Relaxed structures: HfMoSb4

Films of HfMoSb4 with (010) faces were cut to different thicknesses. Each has the bulk's composition, and bare surfaces. Indices refer to the conventional cell of the ordered crystal (Cm). The in-plane lattice was held at the bulk's, and all atoms relaxed.

The (010) surface of HfMoSb4 (Cm), 3.6 Å film, relaxed in r2SCAN:
12
Lattice="9.5539 -0.0253 0 -2.9149 7.9222 0 0 0 14.8053" pbc="T T F"
Sb -0.48 6.817 5.567
Sb 4.276 1.353 5.79
Sb 8.048 2.682 6.873
Sb 4.56 6.274 6.889
Hf -2.565 7.578 7.314
Mo 6.273 0.865 7.42
Mo 0.038 4.839 7.385
Hf 3.669 3.605 7.491
Sb 1.24 2.325 7.916
Sb 1.813 6.656 7.932
Sb -1.958 5.327 9.015
Sb 5.754 2.843 9.238

The (010) surface of HfMoSb4 (Cm), 3.6 Å film, relaxed in PBEsol:
12
Lattice="9.4994 0.0008 0 -2.8769 7.8344 0 0 0 14.8053" pbc="T T F"
Sb -0.452 6.742 5.546
Sb 4.23 1.331 5.836
Sb 7.991 2.682 6.882
Sb 4.572 6.231 6.975
Hf -2.512 7.507 7.297
Mo 6.235 0.872 7.446
Mo 0.047 4.789 7.359
Hf 3.676 3.59 7.508
Sb 1.261 2.313 7.83
Sb 1.803 6.599 7.923
Sb 7.542 5.249 8.97
Sb 5.737 2.825 9.259

The (010) surface of HfMoSb4 (Cm), 5.4 Å film, relaxed in r2SCAN:
18
Lattice="9.5539 -0.0253 0 -2.9149 7.9222 0 0 0 16.6106" pbc="T T F"
Sb 4.518 1.349 6.205
Sb -0.594 7.143 6.339
Sb 8.318 2.133 6.502
Hf 3.114 3.986 6.744
Mo 0.173 4.517 6.682
Sb 4.704 6.47 6.835
Mo 6.525 0.731 8.305
Sb 1.264 2.544 8.305
Sb 5.431 3.227 8.305
Sb 7.692 5.025 8.305
Sb 1.77 6.13 8.305
Hf -2.814 7.853 8.305
Sb 4.704 6.47 9.776
Hf 3.114 3.986 9.867
Mo 0.173 4.517 9.929
Sb 8.318 2.133 10.108
Sb -0.594 7.143 10.272
Sb 4.518 1.349 10.405

The (010) surface of HfMoSb4 (Cm), 5.4 Å film, relaxed in PBEsol:
18
Lattice="9.4994 0.0008 0 -2.8769 7.8344 0 0 0 16.6106" pbc="T T F"
Sb 4.343 1.308 6.314
Sb -0.561 6.962 6.272
Sb 8.25 2.123 6.622
Hf 3.089 4.031 6.617
Mo 0.286 4.407 6.743
Sb 4.708 6.531 6.827
Mo 6.268 0.767 8.305
Sb 1.536 2.419 8.305
Sb 5.347 3.356 8.305
Sb -1.81 4.987 8.305
Sb 1.84 6.077 8.305
Hf -2.716 7.766 8.305
Sb 4.708 6.531 9.784
Mo 0.286 4.407 9.868
Sb 8.25 2.123 9.989
Hf 3.089 4.031 9.993
Sb 4.343 1.308 10.297
Sb -0.561 6.962 10.339

The (010) surface of HfMoSb4 (Cm), 7.2 Å film, relaxed in r2SCAN:
24
Lattice="9.5539 -0.0253 0 -2.9149 7.9222 0 0 0 18.4159" pbc="T T F"
Sb 4.477 1.255 6.237
Sb -0.6 7.157 6.373
Sb 8.384 2.281 6.477
Sb 4.612 6.45 6.468
Hf 3.183 3.98 6.618
Mo 0.213 4.58 6.797
Hf 6.551 7.891 8.11
Mo 6.45 0.621 8.286
Sb 5.395 3.282 8.292
Sb 2.053 5.967 8.344
Sb 1.386 2.611 8.38
Sb 7.672 5.038 8.368
Sb 4.352 1.09 10.048
Sb 4.706 6.56 10.036
Sb 8.287 1.994 10.072
Mo 0.216 4.595 10.13
Sb -0.84 7.256 10.124
Hf 3.231 3.943 10.306
Mo 6.448 0.606 11.618
Hf 9.417 0.006 11.798
Sb 1.292 2.501 11.948
Sb 2.149 6.254 11.938
Sb 5.635 3.184 12.043
Sb -1.757 5.229 12.179

The (010) surface of HfMoSb4 (Cm), 7.2 Å film, relaxed in PBEsol:
24
Lattice="9.4994 0.0008 0 -2.8769 7.8344 0 0 0 18.4159" pbc="T T F"
Sb 4.46 1.252 6.288
Sb -0.553 7.066 6.427
Sb 4.62 6.403 6.529
Sb 8.267 2.26 6.568
Hf 3.141 3.956 6.635
Mo 0.237 4.498 6.843
Hf 6.567 7.828 8.129
Mo 6.421 0.646 8.292
Sb 5.377 3.304 8.294
Sb 1.423 2.552 8.421
Sb 7.636 5.024 8.385
Sb 2.033 5.944 8.365
Sb 4.325 1.106 10.03
Sb 4.734 6.47 9.995
Sb 8.221 2.028 10.051
Mo 0.233 4.563 10.123
Sb -0.811 7.221 10.121
Hf 3.256 3.91 10.287
Mo 6.425 0.581 11.572
Hf 9.329 0.039 11.781
Sb 2.079 6.176 11.848
Sb 1.309 2.485 11.886
Sb 5.635 3.149 11.989
Sb -1.728 5.169 12.128

The (010) surface of HfMoSb4 (Cm), 9.0 Å film, relaxed in r2SCAN:
30
Lattice="9.5539 -0.0253 0 -2.9149 7.9222 0 0 0 20.2212" pbc="T T F"
Sb 4.509 1.261 6.223
Sb -0.6 7.178 6.309
Sb 8.507 2.245 6.415
Sb 4.589 6.469 6.522
Hf 3.202 3.968 6.683
Mo 0.201 4.615 6.739
Hf 6.579 7.881 8.141
Sb 5.484 3.254 8.234
Mo 6.409 0.583 8.337
Sb 1.31 2.621 8.334
Sb 7.668 5.08 8.314
Sb 2 6 8.324
Sb 4.36 1.119 10.111
Sb 8.244 1.875 10.111
Hf 3.282 3.95 10.111
Mo 0.182 4.6 10.111
Sb 4.706 6.619 10.111
Sb -0.828 7.324 10.111
Mo 6.409 0.583 11.884
Sb 1.31 2.621 11.887
Sb 7.668 5.08 11.907
Sb 2 6 11.897
Sb 5.484 3.254 11.987
Hf 6.579 7.881 12.081
Hf 3.202 3.968 13.538
Mo 0.201 4.615 13.482
Sb 4.589 6.469 13.699
Sb 8.507 2.245 13.806
Sb -0.6 7.178 13.912
Sb 4.509 1.261 13.998

The (010) surface of HfMoSb4 (Cm), 9.0 Å film, relaxed in PBEsol:
30
Lattice="9.4994 0.0008 0 -2.8769 7.8344 0 0 0 20.2212" pbc="T T F"
Sb 4.518 1.274 6.265
Sb -0.536 7.094 6.403
Sb 8.267 2.206 6.586
Sb 4.637 6.411 6.633
Hf 3.163 3.95 6.694
Mo 0.195 4.51 6.792
Hf 6.605 7.811 8.206
Sb 5.433 3.281 8.26
Sb 1.974 5.974 8.339
Mo 6.407 0.637 8.369
Sb 1.359 2.552 8.363
Sb 7.637 5.043 8.363
Sb 4.354 1.155 10.111
Sb 8.219 1.928 10.111
Hf 3.252 3.934 10.111
Mo 0.22 4.54 10.111
Sb 4.708 6.544 10.111
Sb -0.744 7.243 10.111
Mo 6.407 0.637 11.852
Sb 1.359 2.552 11.858
Sb 7.637 5.043 11.858
Sb 1.974 5.974 11.882
Sb 5.433 3.281 11.962
Hf 6.605 7.811 12.015
Mo 0.195 4.51 13.429
Hf 3.163 3.95 13.527
Sb 8.267 2.206 13.635
Sb 4.637 6.411 13.588
Sb -0.536 7.094 13.818
Sb 4.518 1.274 13.956
